Relaxed structures: AlGaP2

In AlGaP2, every P atom was replaced by As or Sb. Each began in the structure of AlGaP2, and the atoms and the lattice relaxed within its symmetry.

AlGaAs2 (P-4m2), held on the lattice of AlGaP2, relaxed in PBEsol (Quantum ESPRESSO):
{"group": "P-4m2", "cell": {"a": 3.856, "c": 5.448}, "sites": [["Al", "1a", 0, 0, 0], ["As", "2g", 0, 0.5, 0.2497], ["Ga", "1c", 0.5, 0.5, 0.5]]}
